Orthorhombic LiGaSe2 from first principles

This crystal was derived from LiGaSe2 (Cc; itself made from AgGaS2 by substitution) by rearranging the Li and Ga atoms into a pattern of space group Ama2.

Method
PBE: plane-wave DFT (GPAW), gave the structure
HSE06@PBE: hybrid DFT (GPAW), at the PBE geometry
PET-OMat-S+D3(BJ): machine-learned potential, relaxed for itself

Computing times, on virtual CPUs of a shared server
Method | k-points | One run
PBE (GPAW) | 4×4×3 | 2.3 min on 2 CPUs
r2SCAN (GPAW) | 4×4×3 | 12 min on 2 CPUs
HSE06@PBE (GPAW) | 2×2×2 | 2.4 min on 2 CPUs
PET-OMat-S+D3(BJ) | n/a | under 1 s on 1 CPU
One run is the wall time to compute the 16-atom cell from scratch, at fixed geometry with those k-points, plus any analysis of its bands, orbitals and charges, which differs between methods.

Structure
data_LiGaSe2
_symmetry_space_group_name_H-M 'Ama2'
_symmetry_Int_Tables_number 40
_cell_length_a 8.215
_cell_length_b 8.329
_cell_length_c 11.284
_cell_angle_alpha 90
_cell_angle_beta 90
_cell_angle_gamma 90
loop_
_atom_site_label
_atom_site_fract_x
_atom_site_fract_y
_atom_site_fract_z
Li1 0.75 0.2368 0.3782
Li2 0 0 0.1357
Ga1 0 0 0.6193
Ga2 0.25 0.2158 0.3771
Se1 0.0088 0.2478 0.5058
Se2 0.25 0.486 0.2554
Se3 0.75 0.0015 0.2478

Stability
At 0 K, PET-OMat-S+D3(BJ) finds no imaginary vibration in a supercell of 64 atoms. In PBE another ordering, of space group Fdd2, lies 54 meV/atom lower.

Properties
Property | Method and value
Band gap (eV) | PBE gives 0.38, HSE06@PBE gives 1.21
Formation energy (eV/atom) | PBE gives −0.866, PET-OMat-S+D3(BJ) gives −0.857
Volume per atom (Å³) | PBE gives 24.13, PET-OMat-S+D3(BJ) gives 22.71
Bulk modulus (GPa) | PET-OMat-S+D3(BJ) gives 40
Harmonic-mean electron mass (m_e) | PBE gives 0.154
Harmonic-mean hole mass (m_e) | PBE gives 0.60

In PBE the gap is direct in this ordered cell; the valence edge is mainly Se p; the conduction edge is mainly Ga s and Se p.

Experiment
A sample of this composition has been made, with a cell that fits I-42d (Jomaa, 2023).